Relaxed structures: RbAg2AuSe2

In RbAg2AuSe2, every Au atom was replaced by Li, Na or Cu. Each began in the structure of RbAg2AuSe2, and the atoms and the lattice relaxed within its symmetry.

RbAg2AuSe2 (C2/m), relaxed in r2SCAN+D3(BJ)-ATM (our DFT code):
{"group": "C2/m", "cell": {"a": 10.345, "b": 5.814, "c": 5.835, "beta": 91.83}, "sites": [["Ag", "4f", 0.25, 0.25, 0.5], ["Au", "2d", 0, 0.5, 0.5], ["Rb", "2a", 0, 0, 0], ["Se", "4i", 0.1643, 0.5, 0.8132]]}

RbAg2AuSe2 (C2/m), relaxed in HISS+SOC (our DFT code):
{"group": "C2/m", "cell": {"a": 10.437, "b": 5.927, "c": 6.279, "beta": 91.59}, "sites": [["Ag", "4f", 0.25, 0.25, 0.5], ["Au", "2d", 0, 0.5, 0.5], ["Rb", "2a", 0, 0, 0], ["Se", "4i", 0.1626, 0.5, 0.7851]]}

RbLiAg2Se2 (C2/m), relaxed in PBEsol (our DFT code):
{"group": "C2/m", "cell": {"a": 9.777, "b": 5.817, "c": 6.395, "beta": 90.94}, "sites": [["Ag", "4f", 0.25, 0.25, 0.5], ["Li", "2d", 0, 0.5, 0.5], ["Rb", "2a", 0, 0, 0], ["Se", "4i", 0.164, 0.5, 0.217]]}

RbLiAg2Se2 (C2/m), relaxed in r2SCAN (our DFT code):
{"group": "C2/m", "cell": {"a": 9.891, "b": 5.859, "c": 6.55, "beta": 90.12}, "sites": [["Ag", "4f", 0.25, 0.25, 0.5], ["Li", "2d", 0, 0.5, 0.5], ["Rb", "2a", 0, 0, 0], ["Se", "4i", 0.1625, 0.5, 0.2234]]}

RbLiAg2Se2 (C2/m), relaxed in r2SCAN+D3(BJ)-ATM (our DFT code):
{"group": "C2/m", "cell": {"a": 9.801, "b": 5.847, "c": 6.323, "beta": 90.25}, "sites": [["Ag", "4f", 0.25, 0.25, 0.5], ["Li", "2d", 0, 0.5, 0.5], ["Rb", "2a", 0, 0, 0], ["Se", "4i", 0.1617, 0.5, 0.2136]]}

RbLiAg2Se2 (C2/m), relaxed in HISS+SOC (our DFT code):
{"group": "C2/m", "cell": {"a": 9.961, "b": 5.988, "c": 6.646, "beta": 90.27}, "sites": [["Ag", "4f", 0.25, 0.25, 0.5], ["Li", "2d", 0, 0.5, 0.5], ["Rb", "2a", 0, 0, 0], ["Se", "4i", 0.1641, 0.5, 0.7669]]}

RbLiAg2Se2 (C2/m), relaxed in WC (SIESTA) (doubtful: it relaxed to a cell whose proportions differ from the given one's by over 8%):
{"group": "C2/m", "cell": {"a": 10.016, "b": 5.976, "c": 5.882, "beta": 90.73}, "sites": [["Ag", "4f", 0.25, 0.25, 0.5], ["Li", "2d", 0, 0.5, 0.5], ["Rb", "2a", 0, 0, 0], ["Se", "4i", 0.1631, 0.5, 0.1905]]}

RbNaAg2Se2 (C2/m), unstable to distortion according to a learned potential, relaxed in PBEsol (our DFT code):
{"group": "C2/m", "cell": {"a": 10.393, "b": 5.867, "c": 6.472, "beta": 97.14}, "sites": [["Ag", "4f", 0.25, 0.25, 0.5], ["Na", "2d", 0, 0.5, 0.5], ["Rb", "2a", 0, 0, 0], ["Se", "4i", 0.1828, 0.5, 0.2026]]}

RbNaAg2Se2 (C2/m), unstable to distortion according to a learned potential, relaxed in r2SCAN (our DFT code):
{"group": "C2/m", "cell": {"a": 10.406, "b": 5.912, "c": 6.681, "beta": 96.3}, "sites": [["Ag", "4f", 0.25, 0.25, 0.5], ["Na", "2d", 0, 0.5, 0.5], ["Rb", "2a", 0, 0, 0], ["Se", "4i", 0.1816, 0.5, 0.2108]]}

RbNaAg2Se2 (C2/m), unstable to distortion according to a learned potential, relaxed in r2SCAN+D3(BJ)-ATM (our DFT code):
{"group": "C2/m", "cell": {"a": 10.323, "b": 5.934, "c": 6.367, "beta": 96.6}, "sites": [["Ag", "4f", 0.25, 0.25, 0.5], ["Na", "2d", 0, 0.5, 0.5], ["Rb", "2a", 0, 0, 0], ["Se", "4i", 0.181, 0.5, 0.1978]]}

RbNaAg2Se2 (C2/m), unstable to distortion according to a learned potential, relaxed in HISS+SOC (our DFT code):
{"group": "C2/m", "cell": {"a": 10.522, "b": 6.043, "c": 6.768, "beta": 95.7}, "sites": [["Ag", "4f", 0.25, 0.25, 0.5], ["Na", "2d", 0, 0.5, 0.5], ["Rb", "2a", 0, 0, 0], ["Se", "4i", 0.1821, 0.5, 0.2212]]}

RbCuAg2Se2 (C2/m), relaxed in PBEsol (our DFT code):
{"group": "C2/m", "cell": {"a": 9.353, "b": 5.789, "c": 6.358, "beta": 91.51}, "sites": [["Ag", "4f", 0.25, 0.25, 0.5], ["Cu", "2d", 0, 0.5, 0.5], ["Rb", "2a", 0, 0, 0], ["Se", "4i", 0.1526, 0.5, 0.7828]]}

RbCuAg2Se2 (C2/m), relaxed in r2SCAN (our DFT code):
{"group": "C2/m", "cell": {"a": 9.431, "b": 5.822, "c": 6.565, "beta": 92.13}, "sites": [["Ag", "4f", 0.25, 0.25, 0.5], ["Cu", "2d", 0, 0.5, 0.5], ["Rb", "2a", 0, 0, 0], ["Se", "4i", 0.1521, 0.5, 0.7765]]}

RbCuAg2Se2 (C2/m), relaxed in r2SCAN+D3(BJ)-ATM (our DFT code):
{"group": "C2/m", "cell": {"a": 9.395, "b": 5.794, "c": 6.356, "beta": 92.21}, "sites": [["Ag", "4f", 0.25, 0.25, 0.5], ["Cu", "2d", 0, 0.5, 0.5], ["Rb", "2a", 0, 0, 0], ["Se", "4i", 0.1523, 0.5, 0.7856]]}

RbCuAg2Se2 (C2/m), relaxed in HISS+SOC (our DFT code):
{"group": "C2/m", "cell": {"a": 9.707, "b": 5.94, "c": 6.568, "beta": 92.1}, "sites": [["Ag", "4f", 0.25, 0.25, 0.5], ["Cu", "2d", 0, 0.5, 0.5], ["Rb", "2a", 0, 0, 0], ["Se", "4i", 0.1551, 0.5, 0.7685]]}

RbCuAg2Se2 (C2/m), relaxed in WC (SIESTA) (doubtful: it relaxed to a cell whose proportions differ from the given one's by over 8%):
{"group": "C2/m", "cell": {"a": 9.563, "b": 5.876, "c": 5.973, "beta": 92.1}, "sites": [["Ag", "4f", 0.25, 0.25, 0.5], ["Cu", "2d", 0, 0.5, 0.5], ["Rb", "2a", 0, 0, 0], ["Se", "4i", 0.1544, 0.5, 0.8059]]}
